Relaxed structures: HfSn3O8

Biaxial strain was applied to HfSn3O8 in the (001) plane. Positive strain is tensile. Indices refer to the conventional cell of the ordered crystal (Cmmm). On the tetragonal axes of the simpler crystal in which Sn and Hf aren't told apart, (001) is of the type {001}. The atoms and the rest of the lattice relaxed, so that the only stress is the imposed one.

HfSn3O8 (Cmmm), -0.5% biaxial strain in the (001) plane, relaxed in PBE (VASP):
{"group": "Cmmm", "cell": {"a": 6.802, "b": 6.822, "c": 6.505}, "sites": [["Hf", "2d", 0, 0, 0.5], ["O", "4i", 0, 0.3053, 0], ["O", "4j", 0, 0.3058, 0.5], ["O", "8o", 0.194, 0, 0.251], ["Sn", "2a", 0, 0, 0], ["Sn", "4l", 0, 0.5, 0.2499]]}

HfSn3O8 (Cmmm), -1% biaxial strain in the (001) plane, relaxed in PBE (VASP):
{"group": "Cmmm", "cell": {"a": 6.768, "b": 6.788, "c": 6.529}, "sites": [["Hf", "2d", 0, 0, 0.5], ["O", "4i", 0, 0.3054, 0], ["O", "4j", 0, 0.306, 0.5], ["O", "8o", 0.1939, 0, 0.251], ["Sn", "2a", 0, 0, 0], ["Sn", "4l", 0, 0.5, 0.25]]}

HfSn3O8 (Cmmm), -1.5% biaxial strain in the (001) plane, relaxed in PBE (VASP):
{"group": "Cmmm", "cell": {"a": 6.734, "b": 6.754, "c": 6.553}, "sites": [["Hf", "2d", 0, 0, 0.5], ["O", "4i", 0, 0.3055, 0], ["O", "4j", 0, 0.3062, 0.5], ["O", "8o", 0.1937, 0, 0.2509], ["Sn", "2a", 0, 0, 0], ["Sn", "4l", 0, 0.5, 0.25]]}

HfSn3O8 (Cmmm), -1.5% biaxial strain in the (001) plane, other dimensions held, relaxed in PBE (VASP):
{"group": "Cmmm", "cell": {"a": 6.734, "b": 6.754, "c": 6.482}, "sites": [["Hf", "2d", 0, 0, 0.5], ["O", "4i", 0, 0.305, 0], ["O", "4j", 0, 0.3058, 0.5], ["O", "8o", 0.1944, 0, 0.2507], ["Sn", "2a", 0, 0, 0], ["Sn", "4l", 0, 0.5, 0.2499]]}
